Relaxed structures: Pb3TiO5

In Pb3TiO5, every Ti atom was replaced by V, Ge or Zr. Each began in the structure of Pb3TiO5, and the atoms and the lattice relaxed within its symmetry.

Pb3ZrO5 (I4/mcm), held on the lattice of Pb3TiO5, relaxed in PBEsol (Quantum ESPRESSO):
{"group": "I4/mcm", "cell": {"a": 6.91, "c": 11.53}, "sites": [["O", "4c", 0, 0, 0], ["O", "16l", 0.1641, 0.3359, 0.3455], ["Pb", "4a", 0, 0, 0.25], ["Pb", "8h", 0.19, 0.31, 0], ["Zr", "4b", 0, 0.5, 0.25]]}
